Relaxed structures: Hf2CN

In Hf2CN, every N atom was replaced by O or P. Each began in the structure of Hf2CN, and the atoms and the lattice relaxed within its symmetry.

Hf2CO (P-3m1), relaxed in PBE (Quantum ESPRESSO):
{"group": "P-3m1", "cell": {"a": 3.189, "c": 5.608}, "sites": [["C", "1a", 0, 0, 0], ["Hf", "2d", "1/3", "2/3", 0.2299], ["O", "1b", 0, 0, 0.5]]}

Hf2CO (P-3m1), relaxed in r2SCAN (our DFT code):
{"group": "P-3m1", "cell": {"a": 3.173, "c": 5.588}, "sites": [["C", "1a", 0, 0, 0], ["Hf", "2d", "1/3", "2/3", 0.2296], ["O", "1b", 0, 0, 0.5]]}

Hf2CP (P-3m1), relaxed in PBE (Quantum ESPRESSO):
{"group": "P-3m1", "cell": {"a": 3.399, "c": 6.107}, "sites": [["C", "1a", 0, 0, 0], ["Hf", "2d", "1/3", "2/3", 0.2082], ["P", "1b", 0, 0, 0.5]]}

Hf2CP (P-3m1), relaxed in r2SCAN (our DFT code):
{"group": "P-3m1", "cell": {"a": 3.391, "c": 6.091}, "sites": [["C", "1a", 0, 0, 0], ["Hf", "2d", "1/3", "2/3", 0.2088], ["P", "1b", 0, 0, 0.5]]}

Hf2CO (P-3m1), held on the lattice of Hf2CN, relaxed in PBEsol (our DFT code):
{"group": "P-3m1", "cell": {"a": 3.169, "c": 5.459}, "sites": [["C", "1a", 0, 0, 0], ["Hf", "2d", "1/3", "2/3", 0.2333], ["O", "1b", 0, 0, 0.5]]}

Hf2CO (P-3m1), held on the lattice of Hf2CN, relaxed in PBE (Quantum ESPRESSO):
{"group": "P-3m1", "cell": {"a": 3.199, "c": 5.516}, "sites": [["C", "1a", 0, 0, 0], ["Hf", "2d", "1/3", "2/3", 0.2314], ["O", "1b", 0, 0, 0.5]]}

Hf2CO (P-3m1), held on the lattice of Hf2CN, relaxed in r2SCAN (our DFT code):
{"group": "P-3m1", "cell": {"a": 3.186, "c": 5.503}, "sites": [["C", "1a", 0, 0, 0], ["Hf", "2d", "1/3", "2/3", 0.231], ["O", "1b", 0, 0, 0.5]]}
